VCu4 (C2/m)

This crystal was built from CrAu4 (I4/m) by replacing Cr by V, then replacing Au by Cu.

How was it computed?
PBEsol: plane-wave DFT, gave the structure
HSE06: hybrid DFT, relaxed for itself
PET-OMat-S: machine-learned potential, relaxed for itself

Computing times, on virtual CPUs of a shared AMD EPYC server
Method | k-points | One run
PBEsol | 8×8×3 | 97 s on 1 CPU
r2SCAN | 8×8×3 | 77 s on 2 CPUs
HSE06 | 8×8×3 | 4 min on 12 CPUs
HISS | 8×8×3 | 5.4 min on 12 CPUs
PET-OMat-S | n/a | under 1 s on 1 CPU
PBEsol+DMFT (w2dynamics) | 10×10×10 | not given
One run is the wall time to compute the 10-atom cell from scratch, at fixed geometry with those k-points, plus any analysis of its bands, orbitals and charges, which differs between methods. DMFT's k-points and times are for primitive cells, which can have fewer atoms, and one run covers its bands and all the iterations of its loop.

The relaxed crystal lies within 0.1 Å of the higher symmetry I4/m. In a test of crystals so near a higher symmetry, about one in twenty had stopped over 1 meV per atom short of its minimum. HSE06 tends to make a metal's bands too wide and its moments too large, so a GGA is often nearer to measurement. The density of states is a broadened average over interpolated bands, and can be 20% or more from the value at the Fermi level itself. Bulk VCu4 was computed with one antiparallel order, which can lower its symmetry. At its relaxed geometry under PBEsol, the parallel order ends about 20 meV per magnetic atom lower, so the moment, gap and stability given are not the ground state's.

Where are the atoms?
The crystal is monoclinic (C2/m). Its 10-atom cell in fractional coordinates:
a, b, c = 3.663, 4.417, 7.999 Å; α, β, γ = 90.26°, 90°, 65.5°
V 0 0 0
V 0.5 0 0.5
Cu 0.8995 0.201 0.6997
Cu 0.6005 0.799 0.8003
Cu 0.1994 0.6012 0.6004
Cu 0.3006 0.3988 0.8996
Cu 0.3995 0.201 0.1997
Cu 0.1005 0.799 0.3003
Cu 0.6994 0.6012 0.1004
Cu 0.8006 0.3988 0.3996

What is known of its stability?
At 0 K, PBEsol finds no imaginary vibration at the zone centre. In PBEsol it is unstable against its elements.

What does the calculation predict?
Formation energy (eV/atom): PBEsol gives 0.128, HSE06 gives 0.024, PET-OMat-S gives 0.129
Volume per atom (Å³): PBEsol gives 11.78, HSE06 gives 12.78, PET-OMat-S gives 12.25
Bulk modulus (GPa): PBEsol gives 166, PET-OMat-S gives 124
Density of states within 0.4 eV of E_F (states/eV per atom): PBEsol gives 0.76, HSE06 gives 0.24

It has no band gap in PBEsol, and the states at the Fermi level are mainly V d. It has none in HSE06 or HISS either. Dynamical mean-field theory (PBEsol+DMFT in w2dynamics; U = 4.9 eV and J = 0.64 eV on V d) describes the paramagnet at 600 K. Such results depend on U and J. The paramagnet is a bad metal, in which d electrons of V scatter too strongly to form quasiparticles, so it has no mass enhancement. It has unscreened d moments of up to 1.8 μB.